Relaxed structures: LaY2ScO6

In LaY2ScO6, one Y atom in 6 (site 2 of 2) was replaced by Ca or Zr. All runs used one cell of 30 atoms, in which the atoms and the lattice relaxed.

Ca substituting for Y (site 2 of 2) in LaY2ScO6 (R3), 1 in 6, spin-polarized, relaxed in PBE (Quantum ESPRESSO):
30
Lattice="-5.8214 0 0 -2.9107 -5.0415 0 0 0 14.8506" pbc="T T T"
Y -2.911 -1.681 0.305
O -5.167 -4.842 1.277
O -7.431 -3.188 1.277
O -4.866 -2.053 1.277
La 0 0 1.982
Sc -5.821 -3.361 2.809
O -6.894 -4.885 3.744
O -3.965 -3.528 3.744
O -6.605 -1.67 3.744
Y -2.911 -1.681 4.528
Ca 0 0 5.272
O -2.236 -3.104 6.288
O -4.481 -1.554 6.288
O -2.016 -0.384 6.288
La -5.821 -3.361 6.799
Sc -2.911 -1.681 7.777
O -6.589 -4.993 8.73
O -4.025 -3.21 8.73
O -6.85 -1.88 8.73
Y 0 0 9.491
Y -5.821 -3.361 10.199
O -4.514 -4.847 11.204
O -7.762 -3.751 11.204
O -5.189 -1.486 11.204
La -2.911 -1.681 11.787
Sc 0 0 12.711
O -3.669 -3.306 13.646
O -1.124 -1.524 13.646
O -3.94 -0.211 13.646
Y -5.821 -3.361 14.432

Zr substituting for Y (site 2 of 2) in LaY2ScO6 (R3), 1 in 6, spin-polarized, relaxed in PBE (Quantum ESPRESSO):
30
Lattice="-5.8093 0 0 -2.9047 -5.031 0 0 0 14.6405" pbc="T T T"
Y -2.905 -1.677 0.307
O -5.203 -4.857 1.348
O -7.414 -3.128 1.348
O -4.811 -2.077 1.348
La 0 0 1.976
Sc -5.809 -3.354 2.797
O -6.924 -4.819 3.852
O -3.983 -3.587 3.852
O -6.521 -1.656 3.852
Y -2.905 -1.677 4.467
Zr 0 0 5.135
O -2.328 -3.219 6.125
O -4.529 -1.405 6.125
O -1.857 -0.406 6.125
La -5.809 -3.354 6.622
Sc -2.905 -1.677 7.642
O -6.548 -4.983 8.54
O -4.029 -3.179 8.54
O -6.851 -1.9 8.54
Y 0 0 9.28
Y -5.809 -3.354 10.031
O -4.501 -4.847 11.003
O -7.756 -3.741 11.003
O -5.171 -1.475 11.003
La -2.905 -1.677 11.592
Sc 0 0 12.506
O -3.676 -3.307 13.464
O -1.107 -1.53 13.464
O -3.93 -0.194 13.464
Y -5.809 -3.354 14.258
